Relaxed structures: CrTe

In CrTe, every Te atom was replaced by S or Se. Each began in the structure of CrTe, and the atoms and the lattice relaxed within its symmetry.

CrTe (I-4m2), spin-polarized, not the ground state, relaxed in PBEsol (VASP):
{"group": "I-4m2", "cell": {"a": 4.931, "c": 4.128}, "sites": [["Cr", "2a", 0, 0, 0], ["Te", "2c", 0, 0.5, 0.25]]}

CrTe (I-4m2), spin-polarized, not the ground state, relaxed in LDA (GPAW):
{"group": "I-4m2", "cell": {"a": 4.822, "c": 4.136}, "sites": [["Cr", "2a", 0, 0, 0], ["Te", "2c", 0, 0.5, 0.25]]}

CrSe (I-4m2), spin-polarized, relaxed in PBEsol (VASP):
{"group": "I-4m2", "cell": {"a": 4.563, "c": 3.833}, "sites": [["Cr", "2a", 0, 0, 0], ["Se", "2c", 0, 0.5, 0.25]]}

CrSe (I-4m2), spin-polarized, relaxed in LDA (GPAW):
{"group": "I-4m2", "cell": {"a": 4.425, "c": 3.953}, "sites": [["Cr", "2a", 0, 0, 0], ["Se", "2c", 0, 0.5, 0.25]]}

CrSe (I-4m2), spin-polarized, relaxed in r2SCAN (our DFT code):
{"group": "I-4m2", "cell": {"a": 4.66, "c": 3.957}, "sites": [["Cr", "2a", 0, 0, 0], ["Se", "2c", 0, 0.5, 0.25]]}
